Relaxed structures: Sr2ZnWO6

A uniaxial stress strained Sr2ZnWO6 along [010]. Positive strain is tensile. The atoms and the rest of the lattice relaxed, so that the only stress is the imposed one.

Sr2ZnWO6 (P21/c), -1.5% uniaxial strain along [010], relaxed in PBEsol (VASP):
{"group": "P2_1/c", "cell": {"a": 5.631, "b": 5.523, "c": 9.743, "beta": 125.24}, "sites": [["O", "4e", 0.203, 0.0069, 0.7615], ["O", "4e", 0.2657, 0.7157, 0.5303], ["O", "4e", 0.3183, 0.2307, 0.5304], ["Sr", "4e", 0.2517, 0.0194, 0.2487], ["W", "2b", 0.5, 0, 0], ["Zn", "2c", 0, 0, 0.5]]}

Sr2ZnWO6 (P21/c), -0.75% uniaxial strain along [010], relaxed in PBEsol (VASP):
{"group": "P2_1/c", "cell": {"a": 5.622, "b": 5.565, "c": 9.718, "beta": 125.28}, "sites": [["O", "4e", 0.2024, 0.008, 0.7609], ["O", "4e", 0.2652, 0.7147, 0.5301], ["O", "4e", 0.3189, 0.2318, 0.5308], ["Sr", "4e", 0.2526, 0.0211, 0.249], ["W", "2b", 0.5, 0, 0], ["Zn", "2c", 0, 0, 0.5]]}

Sr2ZnWO6 (P21/c), +0.75% uniaxial strain along [010], relaxed in PBEsol (VASP):
{"group": "P2_1/c", "cell": {"a": 5.605, "b": 5.649, "c": 9.671, "beta": 125.37}, "sites": [["O", "4e", 0.2011, 0.0104, 0.7597], ["O", "4e", 0.2632, 0.7116, 0.5298], ["O", "4e", 0.3212, 0.2332, 0.5315], ["Sr", "4e", 0.2541, 0.0255, 0.2495], ["W", "2b", 0.5, 0, 0], ["Zn", "2c", 0, 0, 0.5]]}

Sr2ZnWO6 (P21/c), +1.5% uniaxial strain along [010], relaxed in PBEsol (VASP):
{"group": "P2_1/c", "cell": {"a": 5.596, "b": 5.691, "c": 9.648, "beta": 125.41}, "sites": [["O", "4e", 0.2004, 0.0115, 0.7591], ["O", "4e", 0.2621, 0.7098, 0.5297], ["O", "4e", 0.3226, 0.2337, 0.5319], ["Sr", "4e", 0.2549, 0.028, 0.2497], ["W", "2b", 0.5, 0, 0], ["Zn", "2c", 0, 0, 0.5]]}

Sr2ZnWO6 (P21/c), +1.5% uniaxial strain along [010], other dimensions held, relaxed in PBEsol (VASP):
{"group": "P2_1/c", "cell": {"a": 5.613, "b": 5.691, "c": 9.694, "beta": 125.32}, "sites": [["O", "4e", 0.2017, 0.0114, 0.76], ["O", "4e", 0.2622, 0.7096, 0.5295], ["O", "4e", 0.3229, 0.2334, 0.5318], ["Sr", "4e", 0.2547, 0.0276, 0.2496], ["W", "2b", 0.5, 0, 0], ["Zn", "2c", 0, 0, 0.5]]}
